Relaxed structures: W8SiCN6

A uniaxial stress strained W8SiCN6 along [100]. Positive strain is tensile. Indices refer to the conventional cell of the ordered crystal (Fmm2). The atoms and the rest of the lattice relaxed, so that the only stress is the imposed one.

W8SiCN6 (Fmm2), relaxed in PBEsol (VASP):
{"group": "Fmm2", "cell": {"a": 5.815, "b": 5.816, "c": 20.347}, "sites": [["C", "4a", 0, 0, 0.9613], ["N", "4a", 0, 0, 0.2077], ["N", "4a", 0, 0, 0.7085], ["N", "8c", 0, 0.2405, 0.329], ["N", "8c", 0, 0.2454, 0.0891], ["Si", "4a", 0, 0, 0.4523], ["W", "8b", 0.25, 0.25, 0.0079], ["W", "8b", 0.25, 0.25, 0.2494], ["W", "8d", 0.2352, 0, 0.8658], ["W", "8d", 0.2492, 0, 0.6272]]}

W8SiCN6 (Fmm2), -1% uniaxial strain along [100], relaxed in PBEsol (VASP):
{"group": "Fmm2", "cell": {"a": 5.757, "b": 5.831, "c": 20.428}, "sites": [["C", "4a", 0, 0, 0.9616], ["N", "4a", 0, 0, 0.2076], ["N", "4a", 0, 0, 0.7084], ["N", "8c", 0, 0.2407, 0.3289], ["N", "8c", 0, 0.2453, 0.0892], ["Si", "4a", 0, 0, 0.4524], ["W", "8b", 0.25, 0.25, 0.0082], ["W", "8b", 0.25, 0.25, 0.2493], ["W", "8d", 0.2363, 0, 0.8656], ["W", "8d", 0.249, 0, 0.6272]]}

W8SiCN6 (Fmm2), -2% uniaxial strain along [100], relaxed in PBEsol (VASP):
{"group": "Fmm2", "cell": {"a": 5.699, "b": 5.847, "c": 20.513}, "sites": [["C", "4a", 0, 0, 0.9618], ["N", "4a", 0, 0, 0.2075], ["N", "4a", 0, 0, 0.7083], ["N", "8c", 0, 0.2409, 0.3288], ["N", "8c", 0, 0.2454, 0.0893], ["Si", "4a", 0, 0, 0.4525], ["W", "8b", 0.25, 0.25, 0.0084], ["W", "8b", 0.25, 0.25, 0.2492], ["W", "8d", 0.2372, 0, 0.8653], ["W", "8d", 0.2489, 0, 0.6273]]}

W8SiCN6 (Fmm2), -3% uniaxial strain along [100], relaxed in PBEsol (VASP):
{"group": "Fmm2", "cell": {"a": 5.64, "b": 5.863, "c": 20.601}, "sites": [["C", "4a", 0, 0, 0.962], ["N", "4a", 0, 0, 0.2074], ["N", "4a", 0, 0, 0.7083], ["N", "8c", 0, 0.2411, 0.3286], ["N", "8c", 0, 0.2454, 0.0894], ["Si", "4a", 0, 0, 0.4526], ["W", "8b", 0.25, 0.25, 0.0086], ["W", "8b", 0.25, 0.25, 0.2491], ["W", "8d", 0.238, 0, 0.8652], ["W", "8d", 0.2488, 0, 0.6273]]}

W8SiCN6 (Fmm2), -3% uniaxial strain along [100], other dimensions held, relaxed in PBEsol (VASP):
{"group": "Fmm2", "cell": {"a": 5.64, "b": 5.816, "c": 20.347}, "sites": [["C", "4a", 0, 0, 0.9612], ["N", "4a", 0, 0, 0.2075], ["N", "4a", 0, 0, 0.7085], ["N", "8c", 0, 0.2401, 0.329], ["N", "8c", 0, 0.2453, 0.0892], ["Si", "4a", 0, 0, 0.4526], ["W", "8b", 0.25, 0.25, 0.0081], ["W", "8b", 0.25, 0.25, 0.2492], ["W", "8d", 0.2369, 0, 0.8657], ["W", "8d", 0.2487, 0, 0.6272]]}
